Relaxed structures: HfGeO4

In HfGeO4, every Hf atom was replaced by Zr, Nb or Mo. Each began in the structure of HfGeO4, and the atoms and the lattice relaxed within its symmetry.

MoGeO4 (I-4m2), held on the lattice of HfGeO4, relaxed in LDA (Quantum ESPRESSO):
{"group": "I-4m2", "cell": {"a": 3.781, "c": 10.053}, "sites": [["Ge", "2a", 0, 0, 0], ["Mo", "2d", 0, 0.5, 0.75], ["O", "4e", 0, 0, 0.1947], ["O", "4f", 0, 0.5, 0.5492]]}
